Relaxed structures: K2InBiCl6

Shear strain was applied to K2InBiCl6 between [11-20] and [0001]. The strain is the decrease of the right angle between them, in hundredths of a radian. Only the atoms relaxed in the strained cells.

K2InBiCl6 (R3), relaxed in BEEF-vdW (VASP):
{"group": "R3", "cell": {"a": 7.836, "c": 20.406}, "sites": [["Bi", "3a", 0, 0, 0.3167], ["Cl", "9b", 0.0134, 0.7296, 0.402], ["Cl", "9b", 0.0546, 0.3509, 0.9124], ["In", "3a", 0, 0, 0.8034], ["K", "3a", 0, 0, 0.0123], ["K", "3a", 0, 0, 0.5241]]}

K2InBiCl6 (R3), +1.12% shear strain between [11-20] and [0001], relaxed in r2SCAN (our DFT code):
10
Lattice="3.817 -6.593 -2.2253 -0.0373 -6.6144 4.4506 -3.8917 -6.6358 -2.2253" pbc="T T T"
Cl 1.464 -11.439 -2.55
Cl -0.964 -7.964 -1.92
Cl -3.039 -11.479 -0.06
In -0.084 -16.033 0.001
K -0.064 -10.42 0.006
Bi -0.033 -6.267 0
K -0.002 -0.305 0
Cl 2.078 -7.976 0.137
Cl -1.241 -7.962 1.759
Cl 1.37 -11.429 2.627

K2InBiCl6 (R3), +1.12% shear strain between [11-20] and [0001], relaxed in PBEsol (our DFT code):
10
Lattice="3.7706 -6.5627 -2.1982 -0.0369 -6.584 4.3965 -3.8443 -6.6053 -2.1982" pbc="T T T"
Cl 1.438 -11.377 -2.55
Cl -0.916 -7.923 -1.928
In -0.085 -15.994 0
Cl -3.028 -11.413 -0.034
K -0.063 -10.359 0.006
Bi -0.033 -6.232 0
K -0.003 -0.331 -0.001
Cl 2.064 -7.937 0.181
Cl -1.271 -7.924 1.722
Cl 1.388 -11.363 2.605

K2InBiCl6 (R3), +1.12% shear strain between [11-20] and [0001], relaxed in BEEF-vdW (VASP):
10
Lattice="3.8799 -6.779 -2.262 -0.0379 -6.801 4.524 -3.9558 -6.823 -2.262" pbc="T T T"
Cl 1.51 -11.801 -2.518
Cl -1.043 -8.2 -1.929
Cl -3.033 -11.843 -0.12
In -0.079 -16.395 0.005
K -0.065 -10.693 0.004
Bi -0.034 -6.461 -0.001
K -0.003 -0.252 0.001
Cl 2.125 -8.208 0.078
Cl -1.213 -8.196 1.833
Cl 1.31 -11.798 2.646

K2InBiCl6 (R3), +2.25% shear strain between [11-20] and [0001], relaxed in r2SCAN (our DFT code):
10
Lattice="3.7794 -6.5714 -2.2253 -0.075 -6.6144 4.4506 -3.9293 -6.6574 -2.2253" pbc="T T T"
Cl 1.386 -11.429 -2.549
Cl -0.999 -7.961 -1.925
Cl -3.099 -11.51 -0.06
In -0.17 -16.031 0.003
K -0.128 -10.42 0.012
Bi -0.067 -6.267 0
K -0.005 -0.304 -0.001
Cl 2.034 -7.985 0.12
Cl -1.289 -7.958 1.758
Cl 1.301 -11.409 2.642

K2InBiCl6 (R3), +2.25% shear strain between [11-20] and [0001], relaxed in PBEsol (our DFT code):
10
Lattice="3.7334 -6.5412 -2.1982 -0.0741 -6.584 4.3965 -3.8815 -6.6268 -2.1982" pbc="T T T"
Cl 1.361 -11.369 -2.546
Cl -0.951 -7.918 -1.933
In -0.17 -15.993 0
Cl -3.089 -11.442 -0.033
K -0.127 -10.359 0.012
Bi -0.066 -6.233 0
K -0.005 -0.33 -0.002
Cl 2.022 -7.946 0.164
Cl -1.317 -7.921 1.719
Cl 1.32 -11.343 2.621

K2InBiCl6 (R3), +2.25% shear strain between [11-20] and [0001], relaxed in BEEF-vdW (VASP):
10
Lattice="3.8417 -6.7568 -2.262 -0.0762 -6.801 4.524 -3.9941 -6.8453 -2.262" pbc="T T T"
Cl 1.429 -11.788 -2.521
Cl -1.079 -8.2 -1.932
Cl -3.095 -11.873 -0.121
In -0.157 -16.391 0.006
K -0.132 -10.694 0.009
Bi -0.068 -6.462 -0.002
K -0.006 -0.252 0.002
Cl 2.08 -8.214 0.064
Cl -1.262 -8.192 1.833
Cl 1.238 -11.783 2.66

K2InBiCl6 (R3), +3.38% shear strain between [11-20] and [0001], relaxed in r2SCAN (our DFT code):
10
Lattice="3.7417 -6.5498 -2.2253 -0.1126 -6.6144 4.4506 -3.967 -6.679 -2.2253" pbc="T T T"
Cl 1.308 -11.42 -2.547
Cl -1.035 -7.957 -1.929
Cl -3.159 -11.541 -0.06
In -0.254 -16.027 0.004
K -0.193 -10.42 0.017
Bi -0.1 -6.267 -0.001
K -0.007 -0.303 -0.001
Cl 1.99 -7.994 0.103
Cl -1.335 -7.953 1.756
Cl 1.231 -11.391 2.657

K2InBiCl6 (R3), +3.38% shear strain between [11-20] and [0001], relaxed in PBEsol (our DFT code):
10
Lattice="3.6962 -6.5197 -2.1982 -0.1113 -6.584 4.3965 -3.9187 -6.6483 -2.1982" pbc="T T T"
Cl 1.284 -11.362 -2.543
Cl -0.987 -7.914 -1.937
In -0.254 -15.99 0
Cl -3.148 -11.472 -0.032
K -0.19 -10.359 0.017
Bi -0.098 -6.232 0
K -0.008 -0.329 -0.003
Cl 1.979 -7.955 0.146
Cl -1.363 -7.916 1.716
Cl 1.252 -11.323 2.636

K2InBiCl6 (R3), +3.38% shear strain between [11-20] and [0001], relaxed in BEEF-vdW (VASP):
10
Lattice="3.8034 -6.7346 -2.262 -0.1145 -6.801 4.524 -4.0324 -6.8675 -2.262" pbc="T T T"
Cl 1.35 -11.779 -2.52
Cl -1.117 -8.197 -1.934
Cl -3.157 -11.9 -0.12
In -0.236 -16.386 0.007
K -0.198 -10.694 0.012
Cl 2.038 -8.222 0.048
Bi -0.102 -6.462 -0.001
K -0.01 -0.248 0.002
Cl -1.306 -8.191 1.834
Cl 1.159 -11.769 2.672
